Relaxed structures: ZnSe

One point defect at a time was put into strained ZnSe: Zn vacancy; Se vacancy. The perfect cell has 36 atoms. Its lattice was held, and the atoms relaxed.

A neutral Zn vacancy in ZnSe (P63mc), under +2% of biaxial strain in the (0001) plane, 36-atom cell, relaxed in PBE (VASP):
{"group": "R3m", "cell": {"a": 12.393, "c": 19.739}, "sites": [["Se", "3a", 0, 0, 0.0158], ["Se", "3a", 0, 0, 0.3418], ["Se", "3a", 0, 0, 0.6812], ["Se", "9b", 0.221, 0.1105, 0.1822], ["Se", "9b", 0.2216, 0.1108, 0.8478], ["Se", "9b", 0.222, 0.444, 0.1815], ["Se", "18c", 0.001, 0.3338, 0.0144], ["Zn", "3a", 0, 0, 0.5546], ["Zn", "3a", 0, 0, 0.8896], ["Zn", "9b", 0.2147, 0.1074, 0.3877], ["Zn", "9b", 0.2214, 0.4428, 0.7247], ["Zn", "9b", 0.2218, 0.4437, 0.3877], ["Zn", "18c", 0.0045, 0.3347, 0.8873]]}

A neutral Se vacancy in ZnSe (P63mc), under +2% of biaxial strain in the (0001) plane, 36-atom cell, relaxed in PBE (VASP):
35
Lattice="6.1967 -3.5776 6.5797 -6.1967 -3.5776 6.5797 0 -7.1553 -6.5797" pbc="T T T"
Se 2.086 -8.303 -4.123
Se -0.046 -4.771 -4.104
Se -2.079 -5.978 -1.034
Se -4.157 -9.54 -0.798
Se 0 -9.54 -0.798
Se 4.118 -9.447 -0.806
Se 2.041 -5.897 -0.83
Se -0.145 -2.298 -0.683
Zn -2.079 -8.248 -0.086
Zn -0.068 -4.733 -0.107
Zn 2.062 -8.263 -0.007
Se -2.079 -8.331 2.419
Se -4.168 -4.841 2.448
Se 0.01 -4.841 2.448
Se -0.047 -11.881 2.457
Se 2.084 -8.349 2.476
Se 4.118 -4.753 2.498
Zn 4.118 -10.003 2.809
Zn -4.166 -9.46 3.264
Zn 0.008 -9.46 3.264
Zn -2.079 -5.971 3.298
Zn 2.117 -6.002 3.384
Zn 0.423 -2.643 3.409
Se -0.002 -9.475 5.749
Se -2.079 -5.95 5.774
Se 2.184 -5.875 5.897
Zn 2.107 -8.311 6.473
Zn -4.194 -4.825 6.531
Zn 0.036 -4.825 6.531
Zn -0.024 -11.84 6.572
Zn -2.079 -8.332 6.581
Zn 4.118 -4.404 7.328
Zn -2.079 -5.948 9.883
Zn -0.078 -9.579 9.964
Zn 1.616 -6.221 9.988
